Relaxed structures: LuSeO3F

Films of LuSeO3F with (010) faces were cut to different thicknesses. Each has the bulk's composition, and bare surfaces. The in-plane lattice was held at the bulk's, and all atoms relaxed.

LuSeO3F (P21/m), relaxed in HSE06:
{"group": "P2_1/m", "cell": {"a": 4.329, "b": 6.915, "c": 6.5, "beta": 95.0}, "sites": [["F", "2e", 0.4636, 0.25, 0.8627], ["Lu", "2e", 0.0377, 0.75, 0.1314], ["O", "2e", 0.0781, 0.75, 0.4753], ["O", "4f", 0.05, 0.0737, 0.1794], ["Se", "2e", 0.1796, 0.25, 0.35]]}

LuSeO3F (P21/m), relaxed in PBEsol:
{"group": "P2_1/m", "cell": {"a": 4.297, "b": 6.886, "c": 6.456, "beta": 96.82}, "sites": [["F", "2e", 0.459, 0.25, 0.8583], ["Lu", "2e", 0.0405, 0.75, 0.1285], ["O", "2e", 0.0983, 0.75, 0.4761], ["O", "4f", 0.0521, 0.0718, 0.1794], ["Se", "2e", 0.1774, 0.25, 0.3601]]}

LuSeO3F (P21/m), relaxed in r2SCAN:
{"group": "P2_1/m", "cell": {"a": 4.304, "b": 6.89, "c": 6.485, "beta": 95.03}, "sites": [["F", "2e", 0.4631, 0.25, 0.8636], ["Lu", "2e", 0.0379, 0.75, 0.1289], ["O", "2e", 0.0807, 0.75, 0.4731], ["O", "4f", 0.0497, 0.0725, 0.1796], ["Se", "2e", 0.1819, 0.25, 0.3527]]}

The (010) surface of LuSeO3F (P21/m), 3.4 Å film, relaxed in HSE06:
6
Lattice="6.499 0.1026 0 -0.4451 4.3059 0 0 0 15.4536" pbc="T T F"
O 1.079 0.151 6.487
Se 2.119 0.748 7.727
F 5.412 2.099 7.727
O 3.087 4.113 7.727
Lu 5.383 4.247 7.727
O 1.079 0.151 8.967

The (010) surface of LuSeO3F (P21/m), 3.4 Å film, relaxed in PBEsol:
6
Lattice="6.4559 -0.0004 0 -0.5095 4.2665 0 0 0 15.4536" pbc="T T F"
O 1.052 0.155 6.466
Se 2.129 0.714 7.727
F 5.333 1.986 7.727
O 3.008 3.97 7.727
Lu 5.29 4.12 7.727
O 1.052 0.155 8.988

The (010) surface of LuSeO3F (P21/m), 3.4 Å film, relaxed in r2SCAN:
6
Lattice="6.4846 0.1024 0 -0.4439 4.2808 0 0 0 15.4536" pbc="T T F"
O 1.07 0.149 6.476
Se 2.116 0.753 7.727
F 5.398 2.084 7.727
O 3.09 4.084 7.727
Lu 5.377 4.223 7.727
O 1.07 0.149 8.977

The (010) surface of LuSeO3F (P21/m), 6.9 Å film, relaxed in HSE06:
12
Lattice="6.499 0.1026 0 -0.4451 4.3059 0 0 0 18.8964" pbc="T T F"
O 0.279 3.932 6.558
Se 1.906 0.559 7.308
O 2.815 3.88 7.508
F 5.081 1.874 7.713
Lu 4.993 4.037 7.918
O 1.098 0.461 8.844
O 4.956 3.947 10.053
Lu 1.061 0.372 10.978
F 0.973 2.535 11.184
O 3.239 0.528 11.388
Se 4.148 3.849 11.588
O 5.775 0.476 12.338

The (010) surface of LuSeO3F (P21/m), 6.9 Å film, relaxed in PBEsol:
12
Lattice="6.4559 -0.0004 0 -0.5095 4.2665 0 0 0 18.8964" pbc="T T F"
O 0.225 3.925 6.522
Se 1.946 0.545 7.318
O 2.764 3.76 7.52
F 5.034 1.786 7.703
Lu 4.935 3.933 7.918
O 1.075 0.435 8.855
O 4.871 3.832 10.041
Lu 1.012 0.333 10.979
F 0.912 2.48 11.193
O 3.182 0.506 11.377
Se 4.001 3.722 11.579
O 5.722 0.341 12.375

The (010) surface of LuSeO3F (P21/m), 6.9 Å film, relaxed in r2SCAN:
12
Lattice="6.4846 0.1024 0 -0.4439 4.2808 0 0 0 18.8964" pbc="T T F"
O 0.282 3.849 6.572
Se 1.906 0.539 7.299
O 2.81 3.825 7.561
F 5.048 1.838 7.697
Lu 4.988 3.993 7.935
O 1.065 0.504 8.838
O 4.976 3.88 10.059
Lu 1.053 0.39 10.961
F 0.993 2.545 11.199
O 3.231 0.558 11.336
Se 4.135 3.845 11.598
O 5.759 0.534 12.324

The (010) surface of LuSeO3F (P21/m), 10.3 Å film, relaxed in HSE06:
18
Lattice="6.499 0.1026 0 -0.4451 4.3059 0 0 0 22.3392" pbc="T T F"
O 0.981 0.017 6.496
Se 2.106 0.762 7.505
O 3.03 4.083 7.517
F 5.349 2.084 7.644
Lu 5.237 4.236 7.798
O 1.211 0.316 8.93
O 4.976 4.173 9.959
Lu 0.941 0.236 11.17
O 3.142 0.406 11.17
F 0.706 2.376 11.17
Se 3.916 3.598 11.17
O 4.976 4.173 12.381
O 1.211 0.316 13.409
Lu 5.237 4.236 14.541
F 5.349 2.084 14.695
Se 2.106 0.762 14.834
O 3.03 4.083 14.822
O 0.981 0.017 15.844

The (010) surface of LuSeO3F (P21/m), 10.3 Å film, relaxed in PBEsol:
18
Lattice="6.4559 -0.0004 0 -0.5095 4.2665 0 0 0 22.3392" pbc="T T F"
O 0.971 0.014 6.487
Se 2.129 0.722 7.514
O 2.959 3.93 7.533
F 5.272 1.967 7.638
Lu 5.151 4.104 7.81
O 1.187 0.302 8.952
O 4.875 4.039 9.953
Lu 0.902 0.229 11.17
O 3.105 0.444 11.17
F 0.691 2.358 11.17
Se 3.757 3.51 11.17
O 4.875 4.039 12.386
O 1.187 0.302 13.387
Lu 5.151 4.104 14.529
F 5.272 1.967 14.701
Se 2.129 0.722 14.825
O 2.959 3.93 14.806
O 0.971 0.014 15.853

The (010) surface of LuSeO3F (P21/m), 10.3 Å film, relaxed in r2SCAN:
18
Lattice="6.4846 0.1024 0 -0.4439 4.2808 0 0 0 22.3392" pbc="T T F"
O 0.987 0.016 6.496
Se 2.112 0.769 7.515
O 3.04 4.054 7.533
F 5.344 2.072 7.645
Lu 5.238 4.212 7.807
O 1.201 0.313 8.947
O 4.959 4.15 9.955
Lu 0.914 0.232 11.17
O 3.112 0.409 11.17
F 0.687 2.362 11.17
Se 3.886 3.565 11.17
O 4.959 4.15 12.384
O 1.201 0.313 13.392
Lu 5.238 4.212 14.532
F 5.344 2.072 14.694
Se 2.112 0.769 14.824
O 3.04 4.054 14.807
O 0.987 0.016 15.843

The (010) surface of LuSeO3F (P21/m), 13.8 Å film, relaxed in HSE06:
24
Lattice="6.499 0.1026 0 -0.4451 4.3059 0 0 0 25.782" pbc="T T F"
O 0.207 3.746 6.555
Se 1.801 0.316 7.426
O 2.719 3.638 7.57
F 5.014 1.624 7.704
Lu 4.919 3.783 7.893
O 0.931 0.083 8.913
O 4.807 3.652 10.059
Lu 0.788 0.014 11.113
O 3.006 0.239 11.119
F 0.664 2.173 11.23
Se 3.781 3.462 11.419
O 4.872 4.329 12.404
O 1.182 0.08 13.378
Se 2.273 0.947 14.363
F 5.39 2.235 14.552
O 3.048 4.169 14.663
Lu 5.266 4.395 14.669
O 1.247 0.757 15.723
O 5.123 4.326 16.869
Lu 1.135 0.626 17.889
F 1.04 2.784 18.078
O 3.335 0.77 18.212
Se 4.253 4.093 18.356
O 5.847 0.663 19.227

The (010) surface of LuSeO3F (P21/m), 13.8 Å film, relaxed in PBEsol:
24
Lattice="6.4559 -0.0004 0 -0.5095 4.2665 0 0 0 25.782" pbc="T T F"
O 0.137 3.774 6.543
Se 1.828 0.339 7.445
O 2.656 3.553 7.589
F 4.953 1.568 7.71
Lu 4.843 3.71 7.91
O 0.911 0.108 8.939
O 4.711 3.549 10.062
Lu 0.754 0.025 11.121
O 2.971 0.284 11.109
F 0.642 2.171 11.234
Se 3.633 3.391 11.419
O 4.772 4.218 12.424
O 1.174 0.048 13.358
Se 2.313 0.876 14.363
F 5.304 2.095 14.548
O 2.975 3.982 14.673
Lu 5.192 4.242 14.661
O 1.235 0.717 15.72
O 5.035 4.158 16.843
Lu 1.104 0.556 17.872
F 0.994 2.698 18.072
O 3.291 0.713 18.193
Se 4.118 3.927 18.337
O 5.81 0.492 19.239

The (010) surface of LuSeO3F (P21/m), 13.8 Å film, relaxed in r2SCAN:
24
Lattice="6.4846 0.1024 0 -0.4439 4.2808 0 0 0 25.782" pbc="T T F"
O 0.175 3.609 6.601
Se 1.769 0.245 7.444
O 2.685 3.531 7.644
F 4.953 1.532 7.727
Lu 4.881 3.682 7.947
O 0.877 0.07 8.944
O 4.798 3.508 10.103
O 2.984 0.216 11.087
Lu 0.321 4.257 11.127
F 0.692 2.131 11.283
Se 3.747 3.412 11.47
O 4.845 4.348 12.408
O 1.196 0.036 13.374
Se 2.294 0.971 14.312
F 5.349 2.252 14.499
Lu 5.72 0.126 14.655
O 3.057 4.167 14.695
O 1.242 0.876 15.679
O 5.164 4.313 16.838
Lu 1.16 0.701 17.835
O 3.355 0.852 18.138
F 1.088 2.851 18.055
Se 4.272 4.138 18.338
O 5.866 0.775 19.181
